Relaxed structures: Ta2W3Mo2

One point defect at a time was put into Ta2W3Mo2: Ta vacancy; W vacancy (8-fold site); N interstitial. The perfect cell has 28 atoms. Its lattice was held, and the atoms relaxed.

Ta2W3Mo2 (C2/m), relaxed in r2SCAN:
{"group": "C2/m", "cell": {"a": 4.547, "b": 3.184, "c": 15.953, "beta": 98.19}, "sites": [["Mo", "4i", 0.2153, 0, 0.4306], ["Ta", "4i", 0.0728, 0, 0.1455], ["W", "2b", 0, 0.5, 0], ["W", "4i", 0.1456, 0.5, 0.2914]]}

Ta2W3Mo2 (C2/m), relaxed in PBEsol:
{"group": "C2/m", "cell": {"a": 4.517, "b": 3.168, "c": 15.866, "beta": 98.18}, "sites": [["Mo", "4i", 0.2152, 0, 0.4307], ["Ta", "4i", 0.0726, 0, 0.1457], ["W", "2b", 0, 0.5, 0], ["W", "4i", 0.1459, 0.5, 0.2915]]}

A neutral Ta vacancy in Ta2W3Mo2 (C2/m), 28-atom cell, relaxed in r2SCAN:
27
Lattice="-3.184 4.5473 0 -3.184 -4.5473 0 0 -2.2736 15.7903" pbc="T T T"
Ta -3.184 -4.547 2.29
Ta -4.776 -2.273 2.273
Ta -1.592 -2.273 2.273
Ta -3.184 0.001 2.273
W -3.184 -2.271 4.597
W -4.775 -0.001 4.598
W -1.593 -0.001 4.598
W -3.184 2.27 4.595
Mo -3.184 -4.55 6.8
Mo -4.774 -2.274 6.812
Mo -1.594 -2.274 6.812
Mo -3.184 0.003 6.803
Mo -3.184 -2.274 9.01
Mo -4.775 0 9.017
Mo -1.593 0 9.017
Mo -3.184 2.273 9.019
W -3.184 -4.55 11.205
W -4.737 -2.273 11.25
W -1.631 -2.273 11.25
W -3.184 0.004 11.205
Ta -4.776 0 13.493
Ta -1.592 0 13.493
Ta -3.184 2.273 13.483
W -4.726 -2.274 15.731
W -1.642 -2.274 15.731
W -3.184 -4.556 15.764
W -3.184 0.009 15.763

A neutral Ta vacancy in Ta2W3Mo2 (C2/m), 28-atom cell, relaxed in PBEsol:
27
Lattice="-3.1684 4.5166 0 -3.1684 -4.5166 0 0 -2.2583 15.7049" pbc="T T T"
Ta -3.168 -4.517 2.275
Ta -4.752 -2.258 2.26
Ta -1.584 -2.258 2.26
Ta -3.168 0 2.261
W -3.168 -2.256 4.574
W -4.751 -0.001 4.573
W -1.586 -0.001 4.573
W -3.168 2.256 4.573
Mo -3.168 -4.518 6.767
Mo -4.751 -2.258 6.777
Mo -1.586 -2.258 6.777
Mo -3.168 0.003 6.769
Mo -3.168 -2.258 8.961
Mo -4.752 0 8.966
Mo -1.585 0 8.966
Mo -3.168 2.259 8.969
W -3.168 -4.521 11.144
W -3.168 0.007 11.144
W -4.715 -2.257 11.189
W -1.622 -2.257 11.189
Ta -4.753 -0.001 13.419
Ta -1.584 -0.001 13.419
Ta -3.168 2.258 13.411
W -4.708 -2.259 15.644
W -1.629 -2.259 15.644
W -3.168 -4.528 15.678
W -3.168 0.01 15.677

A neutral W vacancy (8-fold site) in Ta2W3Mo2 (C2/m), 28-atom cell, relaxed in r2SCAN:
{"group": "C2/m", "cell": {"a": 9.095, "b": 6.368, "c": 15.953, "beta": 98.19}, "sites": [["Mo", "4i", 0.1421, 0, 0.5699], ["Mo", "4i", 0.1428, 0.5, 0.5697], ["Mo", "8j", 0.1074, 0.2497, 0.4297], ["Ta", "4i", 0.2117, 0.5, 0.8564], ["Ta", "4i", 0.2167, 0, 0.8563], ["Ta", "8j", 0.0348, 0.2452, 0.1396], ["W", "2b", 0, 0.5, 0], ["W", "4e", 0.25, 0.25, 0], ["W", "4i", 0.0723, 0, 0.2893], ["W", "4i", 0.0723, 0.5, 0.2905], ["W", "8j", 0.1777, 0.25, 0.7104]]}

A neutral W vacancy (8-fold site) in Ta2W3Mo2 (C2/m), 28-atom cell, relaxed in PBEsol:
{"group": "C2/m", "cell": {"a": 9.033, "b": 6.337, "c": 15.866, "beta": 98.18}, "sites": [["Mo", "4i", 0.1422, 0, 0.5697], ["Mo", "4i", 0.1427, 0.5, 0.5696], ["Mo", "8j", 0.1074, 0.2497, 0.4299], ["Ta", "4i", 0.2119, 0.5, 0.8564], ["Ta", "4i", 0.2165, 0, 0.8563], ["Ta", "8j", 0.0348, 0.2453, 0.1397], ["W", "2b", 0, 0.5, 0], ["W", "4e", 0.25, 0.25, 0], ["W", "4i", 0.0723, 0, 0.2894], ["W", "4i", 0.0724, 0.5, 0.2904], ["W", "8j", 0.1777, 0.25, 0.7104]]}

A neutral N interstitial in Ta2W3Mo2 (C2/m), 28-atom cell, relaxed in r2SCAN:
29
Lattice="-3.184 4.5473 0 -3.184 -4.5473 0 0 -2.2736 15.7903" pbc="T T T"
Ta -1.619 -2.017 2.066
Ta -3.163 -4.426 2.297
Ta -4.803 -2.188 2.26
Ta -3.26 0.122 2.297
N -4.803 1.161 3.477
W -3.182 -2.349 4.602
W -1.619 -0.029 4.616
W -3.241 2.199 4.602
W -4.803 -0.267 4.792
Mo -1.619 -2.358 6.84
Mo -3.231 -4.629 6.855
Mo -4.803 -2.383 6.86
Mo -3.192 -0.081 6.855
Mo -3.209 -2.327 9.022
Mo -4.803 -0.053 9.026
Mo -1.619 -0.064 9.028
Mo -3.213 2.22 9.022
W -3.212 -4.565 11.19
W -4.803 -2.295 11.19
W -1.619 -2.292 11.197
W -3.211 -0.018 11.19
Ta -3.213 -2.239 13.467
Ta -4.803 0.038 13.461
Ta -1.619 0.034 13.47
Ta -3.21 2.308 13.467
W -3.234 -4.463 15.729
W -4.803 -2.181 15.74
W -1.619 -2.184 15.748
W -3.189 0.084 15.729

A neutral N interstitial in Ta2W3Mo2 (C2/m), 28-atom cell, relaxed in PBEsol:
29
Lattice="-3.1684 4.5166 0 -3.1684 -4.5166 0 0 -2.2583 15.7049" pbc="T T T"
Ta -1.612 -1.998 2.052
Ta -3.146 -4.392 2.285
Ta -4.78 -2.172 2.251
Ta -3.245 0.125 2.285
N -4.78 1.152 3.463
W -3.161 -2.341 4.579
W -1.612 -0.036 4.594
W -3.23 2.176 4.579
W -4.78 -0.272 4.775
Mo -3.216 -4.6 6.823
Mo -4.78 -2.369 6.825
Mo -1.612 -2.345 6.808
Mo -3.175 -0.083 6.823
Mo -3.194 -2.312 8.97
Mo -4.78 -0.053 8.974
Mo -1.612 -0.062 8.975
Mo -3.198 2.205 8.97
W -3.196 -4.533 11.128
W -4.78 -2.278 11.129
W -1.612 -2.274 11.133
W -3.195 -0.016 11.128
Ta -3.197 -2.222 13.392
Ta -4.78 0.039 13.386
Ta -1.612 0.035 13.393
Ta -3.194 2.294 13.392
W -3.219 -4.43 15.642
W -3.172 0.087 15.642
W -4.78 -2.164 15.654
W -1.612 -2.166 15.66
